Computed properties of HfTaNbTiO8 (Cmm2)

This crystal was derived from HfNb2TiO8 (Cmm2; itself made from TiO2 by substitution) by replacing 50% of the Nb by Ta in an ordered pattern.

The geometry is from PBE (Quantum ESPRESSO, 50 Ry cutoff) under symmetry constraints. Values from optB88-vdW+U (VASP; U = 4.2 eV on Ti d) and the machine-learned potential SevenNet-l3i5 follow a separate relaxation.

Computing times, on virtual CPUs of a shared server
Method | k-points | One run
PBE (Quantum ESPRESSO) | 7×7×6 | 4.2 min on 16 CPUs
optB88-vdW+U (VASP) | 7×7×6 | not given
r2SCAN (VASP) | 7×7×6 | not given
SevenNet-l3i5 | n/a | 1.3 s on 1 CPU
One run is the wall time to compute the 12-atom cell from scratch, at fixed geometry with those k-points, plus any analysis of its bands, orbitals and charges, which differs between methods.

The density of states is a broadened average over interpolated bands, and can be 20% or more from the value at the Fermi level itself. PBE often misses the gap of magnetic compounds like this one. The spins were started parallel, and another order may lie lower.

{"space_group": "Cmm2 (No. 35)", "abc_angstrom": [6.801, 6.81, 6.217], "angles": [90, 90, 90], "sites": [["O", "4e", 0, 0.3037, 0.7602], ["O", "4d", 0.2037, 0, 0.9979], ["O", "4e", 0, 0.3026, 0.2408], ["O", "4d", 0.1919, 0, 0.4997], ["Ti", "2a", 0, 0, 0.2442], ["Ta", "2b", 0, 0.5, 0.0057], ["Nb", "2a", 0, 0, 0.7538], ["Hf", "2b", 0, 0.5, 0.4992]]}

At 0 K, SevenNet-l3i5 finds no imaginary vibration in a supercell of 48 atoms.

Property | PBE | optB88-vdW+U | SevenNet-l3i5
Formation energy (eV/atom) | −2.897 | n/a | −2.882
Spin moment per atom (μB) | 0.16 | 0.17 | n/a
Volume per atom (Å³) | 12.00 | 12.18 | 12.07
Bulk modulus (GPa) | n/a | n/a | 195
Density of states within 0.4 eV of E_F (states/eV per atom) | 0.42 | 0.30 | n/a

It has no band gap in PBE, and the states at the Fermi level are mainly Ti d and Nb d. Local-orbital PBE in the program CP2K has no result, as it didn't converge within the allowed steps.